Relaxed structures: CdMg3Te4

In CdMg3Te4, every Te atom was replaced by S or Se. Each began in the structure of CdMg3Te4, and the atoms and the lattice relaxed within its symmetry.

CdMg3Te4 (Pmm2), relaxed in PBEsol+D3(BJ) (our DFT code):
{"group": "Pmm2", "cell": {"a": 4.518, "b": 9.012, "c": 6.349}, "sites": [["Cd", "1d", 0.5, 0.5, 0.499], ["Mg", "1c", 0.5, 0, 0.5018], ["Mg", "2g", 0, 0.2489, 0.0003], ["Te", "1a", 0, 0, 0.7492], ["Te", "1b", 0, 0.5, 0.7546], ["Te", "2h", 0.5, 0.2473, 0.2475]]}

CdMg3Te4 (Pmm2), relaxed in SG4 (VASP):
{"group": "Pmm2", "cell": {"a": 4.57, "b": 9.118, "c": 6.428}, "sites": [["Cd", "1d", 0.5, 0.5, 0.4994], ["Mg", "1c", 0.5, 0, 0.5013], ["Mg", "2g", 0, 0.2487, 0.0002], ["Te", "1a", 0, 0, 0.749], ["Te", "1b", 0, 0.5, 0.7549], ["Te", "2h", 0.5, 0.2474, 0.2475]]}

CdMg3Te4 (Pmm2), relaxed in revTPSS (VASP):
{"group": "Pmm2", "cell": {"a": 4.605, "b": 9.192, "c": 6.486}, "sites": [["Cd", "1d", 0.5, 0.5, 0.499], ["Mg", "1c", 0.5, 0, 0.5016], ["Mg", "2g", 0, 0.2487, 0.0002], ["Te", "1a", 0, 0, 0.7491], ["Te", "1b", 0, 0.5, 0.7553], ["Te", "2h", 0.5, 0.2471, 0.2474]]}

CdMg3Te4 (Pmm2), relaxed in HSE12 (VASP):
{"group": "Pmm2", "cell": {"a": 4.581, "b": 9.152, "c": 6.466}, "sites": [["Cd", "1d", 0.5, 0.5, 0.499], ["Mg", "1c", 0.5, 0, 0.5013], ["Mg", "2g", 0, 0.2481, 0.0001], ["Te", "1a", 0, 0, 0.7485], ["Te", "1b", 0, 0.5, 0.7574], ["Te", "2h", 0.5, 0.2462, 0.2468]]}

CdMg3Te4 (Pmm2), relaxed in AM05 (SIESTA):
{"group": "Pmm2", "cell": {"a": 4.61, "b": 9.206, "c": 6.497}, "sites": [["Cd", "1d", 0.5, 0.5, 0.4988], ["Mg", "1c", 0.5, 0, 0.5016], ["Mg", "2g", 0, 0.2497, 0.0002], ["Te", "1a", 0, 0, 0.7501], ["Te", "1b", 0, 0.5, 0.7526], ["Te", "2h", 0.5, 0.248, 0.2483]]}

CdMg3S4 (Pmm2), relaxed in r2SCAN (our DFT code):
{"group": "Pmm2", "cell": {"a": 4.044, "b": 8.085, "c": 5.706}, "sites": [["Cd", "1d", 0.5, 0.5, 0.4976], ["Mg", "1c", 0.5, 0, 0.5018], ["Mg", "2g", 0, 0.2459, 0], ["S", "1a", 0, 0, 0.7465], ["S", "1b", 0, 0.5, 0.7673], ["S", "2h", 0.5, 0.2418, 0.2434]]}

CdMg3S4 (Pmm2), relaxed in PBEsol+D3(BJ) (our DFT code):
{"group": "Pmm2", "cell": {"a": 3.996, "b": 7.976, "c": 5.622}, "sites": [["Cd", "1d", 0.5, 0.5, 0.4976], ["Mg", "1c", 0.5, 0, 0.5025], ["Mg", "2g", 0, 0.2465, 0.0002], ["S", "1a", 0, 0, 0.747], ["S", "1b", 0, 0.5, 0.7643], ["S", "2h", 0.5, 0.2429, 0.244]]}

CdMg3S4 (Pmm2), relaxed in SG4 (VASP):
{"group": "Pmm2", "cell": {"a": 4.028, "b": 8.041, "c": 5.672}, "sites": [["Cd", "1d", 0.5, 0.5, 0.498], ["Mg", "1c", 0.5, 0, 0.5021], ["Mg", "2g", 0, 0.2461, 0.0002], ["S", "1a", 0, 0, 0.7466], ["S", "1b", 0, 0.5, 0.7656], ["S", "2h", 0.5, 0.2425, 0.2437]]}

CdMg3S4 (Pmm2), relaxed in revTPSS (VASP):
{"group": "Pmm2", "cell": {"a": 4.059, "b": 8.112, "c": 5.725}, "sites": [["Cd", "1d", 0.5, 0.5, 0.4974], ["Mg", "1c", 0.5, 0, 0.5022], ["Mg", "2g", 0, 0.2457, 0.0001], ["S", "1a", 0, 0, 0.7464], ["S", "1b", 0, 0.5, 0.7678], ["S", "2h", 0.5, 0.2415, 0.2431]]}

CdMg3S4 (Pmm2), relaxed in HSE12 (VASP):
{"group": "Pmm2", "cell": {"a": 4.038, "b": 8.07, "c": 5.698}, "sites": [["Cd", "1d", 0.5, 0.5, 0.4981], ["Mg", "1c", 0.5, 0, 0.5014], ["Mg", "2g", 0, 0.2455, 0.0001], ["S", "1a", 0, 0, 0.746], ["S", "1b", 0, 0.5, 0.7682], ["S", "2h", 0.5, 0.2416, 0.2431]]}

CdMg3S4 (Pmm2), relaxed in AM05 (SIESTA):
{"group": "Pmm2", "cell": {"a": 4.072, "b": 8.126, "c": 5.735}, "sites": [["Cd", "1d", 0.5, 0.5, 0.4978], ["Mg", "1c", 0.5, 0, 0.5024], ["Mg", "2g", 0, 0.2474, 0.0003], ["S", "1a", 0, 0, 0.748], ["S", "1b", 0, 0.5, 0.7618], ["S", "2h", 0.5, 0.2438, 0.2447]]}

CdMg3Se4 (Pmm2), relaxed in r2SCAN (our DFT code):
{"group": "Pmm2", "cell": {"a": 4.244, "b": 8.477, "c": 5.981}, "sites": [["Cd", "1d", 0.5, 0.5, 0.4978], ["Mg", "1c", 0.5, 0, 0.5021], ["Mg", "2g", 0, 0.2466, 0.0001], ["Se", "1a", 0, 0, 0.7472], ["Se", "1b", 0, 0.5, 0.764], ["Se", "2h", 0.5, 0.243, 0.2443]]}

CdMg3Se4 (Pmm2), relaxed in PBEsol+D3(BJ) (our DFT code):
{"group": "Pmm2", "cell": {"a": 4.191, "b": 8.357, "c": 5.885}, "sites": [["Cd", "1d", 0.5, 0.5, 0.4978], ["Mg", "1c", 0.5, 0, 0.5028], ["Mg", "2g", 0, 0.2471, 0.0003], ["Se", "1a", 0, 0, 0.7477], ["Se", "1b", 0, 0.5, 0.7614], ["Se", "2h", 0.5, 0.244, 0.2448]]}

CdMg3Se4 (Pmm2), relaxed in SG4 (VASP):
{"group": "Pmm2", "cell": {"a": 4.231, "b": 8.44, "c": 5.95}, "sites": [["Cd", "1d", 0.5, 0.5, 0.4982], ["Mg", "1c", 0.5, 0, 0.5022], ["Mg", "2g", 0, 0.2468, 0.0003], ["Se", "1a", 0, 0, 0.7473], ["Se", "1b", 0, 0.5, 0.7624], ["Se", "2h", 0.5, 0.2438, 0.2447]]}

CdMg3Se4 (Pmm2), relaxed in revTPSS (VASP):
{"group": "Pmm2", "cell": {"a": 4.259, "b": 8.503, "c": 5.999}, "sites": [["Cd", "1d", 0.5, 0.5, 0.4978], ["Mg", "1c", 0.5, 0, 0.5023], ["Mg", "2g", 0, 0.2466, 0.0002], ["Se", "1a", 0, 0, 0.7472], ["Se", "1b", 0, 0.5, 0.7637], ["Se", "2h", 0.5, 0.2431, 0.2443]]}

CdMg3Se4 (Pmm2), relaxed in HSE12 (VASP):
{"group": "Pmm2", "cell": {"a": 4.235, "b": 8.461, "c": 5.975}, "sites": [["Cd", "1d", 0.5, 0.5, 0.4983], ["Mg", "1c", 0.5, 0, 0.5016], ["Mg", "2g", 0, 0.2462, 0.0001], ["Se", "1a", 0, 0, 0.7468], ["Se", "1b", 0, 0.5, 0.7649], ["Se", "2h", 0.5, 0.2429, 0.2441]]}

CdMg3Se4 (Pmm2), relaxed in AM05 (SIESTA):
{"group": "Pmm2", "cell": {"a": 4.274, "b": 8.53, "c": 6.017}, "sites": [["Cd", "1d", 0.5, 0.5, 0.4979], ["Mg", "1c", 0.5, 0, 0.5024], ["Mg", "2g", 0, 0.248, 0.0002], ["Se", "1a", 0, 0, 0.7487], ["Se", "1b", 0, 0.5, 0.7595], ["Se", "2h", 0.5, 0.2447, 0.2455]]}
